Crystal record: Nb4Si2BC (P-3m1)

This crystal was derived from Nb2AlC (P63/mmc) by replacing Al by Si, then making a 1 + 1 superlattice of C and B (0001) planes.

We optimised the atoms and lattice with plane-wave r2SCAN in VASP, keeping the symmetry. We then ran RPA@r2SCAN (VASP) on the result. For comparison we relaxed it with PBEsol (GPAW).

Computing times, on virtual CPUs of a shared Intel Xeon server
Method | k-points | One run
r2SCAN (VASP) | 13×13×3 | not given
PBEsol (GPAW) | 13×13×3 | 2.3 min on 2 CPUs
SCAN (VASP) | 13×13×3 | not given
RPA@r2SCAN (VASP) | n/a | not given
One run is the wall time to compute the 8-atom cell from scratch, at fixed geometry with those k-points, plus any analysis of its bands, orbitals and charges, which differs between methods. The RPA's time for a cell covers about twenty starts of its program, on the primitive cell and several k-meshes, which count as one run.

The formation energy's elemental references include diamond-cubic C. The RPA's numerical error is about 5 meV per atom in a crystal with a clear gap and 15 in one without, or at times three times that, so it doesn't resolve smaller differences. Optical values are for the mean permittivity over polarisations, from direct transitions, broadened by 0.1 eV or more, and lack excitons, local fields and phonons. They have a k-mesh of their own (20×20×4), which can leave them a few per cent off. Free electrons have Gaussian fillings of 0.2 eV here, and an assumed damping of 0.1 eV. In tests on known metals, the reflectance of orange or red light was typically 5 points off, but up to 30 in coloured ones such as copper and gold.

The crystal is trigonal (P-3m1). Its primitive cell in JSON:
{"lattice_angstrom": [[3.2452, 0.0, 0.0], [-1.6226, 2.8104, 0.0], [0.0, 0.0, 12.4366]], "species": ["B", "C", "Si", "Si", "Nb", "Nb", "Nb", "Nb"], "fractional": [[0.0, 0.0, 0.0], [0.0, 0.0, 0.5], [0.3333, 0.6667, 0.2519], [0.6667, 0.3333, 0.7481], [0.3333, 0.6667, 0.5954], [0.6667, 0.3333, 0.4046], [0.6667, 0.3333, 0.103], [0.3333, 0.6667, 0.897]]}

Formation energy (eV/atom): r2SCAN gives −0.621, PBEsol gives −0.637, RPA@r2SCAN gives −0.595
Volume per atom (Å³): r2SCAN gives 14.18, PBEsol gives 13.88
Reflectance at 589 nm (%): r2SCAN gives 54.9, PBEsol gives 52.3
Refractive index at 589 nm: r2SCAN gives 4.26, PBEsol gives 3.41

It has no band gap in r2SCAN, and the states at the Fermi level are mainly Nb d.

At 0 K, the machine-learned potential MACE-MPA-0 finds no imaginary vibration in a supercell of 32 atoms.